Relaxed structures: WMoSe3Te

One point defect at a time was put into WMoSe3Te: Se vacancy (site 3 of 3); Te-on-W antisite. The perfect cell has 24 atoms. Its lattice was held, and the atoms relaxed.

A neutral Se vacancy (site 3 of 3) in WMoSe3Te (P3m1), 24-atom cell, relaxed in PBE+D3(BJ) (VASP):
{"group": "P3m1", "cell": {"a": 6.662, "c": 13.013}, "sites": [["Mo", "1c", "2/3", "1/3", 0.2373], ["Mo", "3d", 0.1729, 0.3458, 0.239], ["Se", "1c", "2/3", "1/3", 0.6268], ["Se", "1c", "2/3", "1/3", 0.8833], ["Se", "3d", 0.1664, 0.3328, 0.6267], ["Se", "3d", 0.1671, 0.3342, 0.8832], ["Se", "3d", 0.3333, 0.1667, 0.1134], ["Te", "1b", "1/3", "2/3", 0.3875], ["Te", "3d", 0.3288, 0.1644, 0.3817], ["W", "1b", "1/3", "2/3", 0.7545], ["W", "3d", 0.3333, 0.1666, 0.755]]}

A neutral Te-on-W antisite in WMoSe3Te (P3m1), 24-atom cell, spin-polarized, relaxed in PBE+D3(BJ) (VASP):
24
Lattice="6.6618 0 0 -3.3309 5.7693 0 0 0 13.0131" pbc="T T T"
Se 1.652 2.874 1.481
Se 4.979 2.873 1.481
Se -0.015 5.756 1.488
Se 3.316 5.758 1.486
Mo 1.651 0.953 3.122
Mo 4.981 0.953 3.122
Mo -0.016 3.829 3.119
Mo 3.316 3.834 3.123
Te 1.649 2.875 5.025
Te 4.982 2.875 5.026
Te -0.015 5.751 5.016
Te 3.316 5.759 5.023
Se 1.806 1.018 8.049
Se 4.838 1.009 8.062
Se 3.312 3.799 8.144
Se -0.019 3.82 8.198
W 3.315 0 9.832
W 1.693 2.854 9.829
W 4.933 2.854 9.829
Te 0.003 0.258 9.851
Se -0.019 3.819 11.462
Se 3.312 3.792 11.516
Se 1.814 1.023 11.622
Se 4.83 1.014 11.608
